Relaxed structures: La2ZnAs4

In La2ZnAs4, a fraction x of the Zn atoms was replaced by Cd. Every composition used one cell of 14 atoms with 2 of these sites, and the atoms and the lattice relaxed.

La2ZnAs4 (P-4m2), relaxed in r2SCAN (VASP):
{"group": "P-4m2", "cell": {"a": 4.006, "c": 10.436}, "sites": [["As", "1c", 0.5, 0.5, 0.5], ["As", "1d", 0, 0, 0.5], ["As", "2g", 0, 0.5, 0.1448], ["La", "2g", 0, 0.5, 0.7432], ["Zn", "1a", 0, 0, 0]]}

La2ZnAs4 (P-4m2), relaxed in PBEsol (VASP):
{"group": "P-4m2", "cell": {"a": 3.981, "c": 10.196}, "sites": [["As", "1c", 0.5, 0.5, 0.5], ["As", "1d", 0, 0, 0.5], ["As", "2g", 0, 0.5, 0.1465], ["La", "2g", 0, 0.5, 0.7441], ["Zn", "1a", 0, 0, 0]]}

La4ZnCdAs8 (I-42m), unstable to distortion according to a learned potential, relaxed in PBEsol (VASP):
{"group": "I-42m", "cell": {"a": 5.639, "c": 20.964}, "sites": [["As", "4d", 0, 0.5, 0.25], ["As", "4e", 0, 0, 0.2504], ["As", "8i", 0.2416, 0.2416, 0.4215], ["Cd", "2a", 0, 0, 0], ["La", "8i", 0.2479, 0.2479, 0.1315], ["Zn", "2b", 0, 0, 0.5]]}

La2CdAs4 (P-4m2), relaxed in r2SCAN (VASP):
{"group": "P-4m2", "cell": {"a": 4.021, "c": 10.984}, "sites": [["As", "1c", 0.5, 0.5, 0.5], ["As", "1d", 0, 0, 0.5], ["As", "2g", 0, 0.5, 0.1652], ["Cd", "1a", 0, 0, 0], ["La", "2g", 0, 0.5, 0.7306]]}

La2CdAs4 (P-4m2), relaxed in PBEsol (VASP):
{"group": "P-4m2", "cell": {"a": 3.993, "c": 10.73}, "sites": [["As", "1c", 0.5, 0.5, 0.5], ["As", "1d", 0, 0, 0.5], ["As", "2g", 0, 0.5, 0.1669], ["Cd", "1a", 0, 0, 0], ["La", "2g", 0, 0.5, 0.7314]]}
